Relaxed structures: GeO2

Hydrostatic pressure was applied to GeO2. The atoms and the lattice relaxed at each pressure.

GeO2 (P42/mnm), relaxed in r2SCAN+D3(BJ) (VASP):
{"group": "P4_2/mnm", "cell": {"a": 4.411, "c": 2.885}, "sites": [["Ge", "2a", 0, 0, 0], ["O", "4f", 0.1945, 0.8055, 0.5]]}

GeO2 (P42/mnm), at 4 GPa, relaxed in PBEsol (VASP):
{"group": "P4_2/mnm", "cell": {"a": 4.395, "c": 2.879}, "sites": [["Ge", "2a", 0, 0, 0], ["O", "4f", 0.1944, 0.8056, 0.5]]}

GeO2 (P42/mnm), at 4 GPa, relaxed in PBE (ABINIT):
{"group": "P4_2/mnm", "cell": {"a": 4.454, "c": 2.904}, "sites": [["Ge", "2a", 0, 0, 0], ["O", "4f", 0.1937, 0.8063, 0.5]]}

GeO2 (P42/mnm), at 8 GPa, relaxed in PBEsol (VASP):
{"group": "P4_2/mnm", "cell": {"a": 4.367, "c": 2.871}, "sites": [["Ge", "2a", 0, 0, 0], ["O", "4f", 0.1948, 0.8052, 0.5]]}

GeO2 (P42/mnm), at 8 GPa, relaxed in PBE (ABINIT):
{"group": "P4_2/mnm", "cell": {"a": 4.42, "c": 2.896}, "sites": [["Ge", "2a", 0, 0, 0], ["O", "4f", 0.1943, 0.8057, 0.5]]}

GeO2 (P42/mnm), at 12 GPa, relaxed in PBEsol (VASP):
{"group": "P4_2/mnm", "cell": {"a": 4.341, "c": 2.863}, "sites": [["Ge", "2a", 0, 0, 0], ["O", "4f", 0.1952, 0.8048, 0.5]]}

GeO2 (P42/mnm), at 12 GPa, relaxed in PBE (ABINIT):
{"group": "P4_2/mnm", "cell": {"a": 4.392, "c": 2.888}, "sites": [["Ge", "2a", 0, 0, 0], ["O", "4f", 0.1948, 0.8052, 0.5]]}

GeO2 (P42/mnm), at 12 GPa, relaxed in r2SCAN+D3(BJ) (VASP):
{"group": "P4_2/mnm", "cell": {"a": 4.342, "c": 2.863}, "sites": [["Ge", "2a", 0, 0, 0], ["O", "4f", 0.1956, 0.8044, 0.5]]}
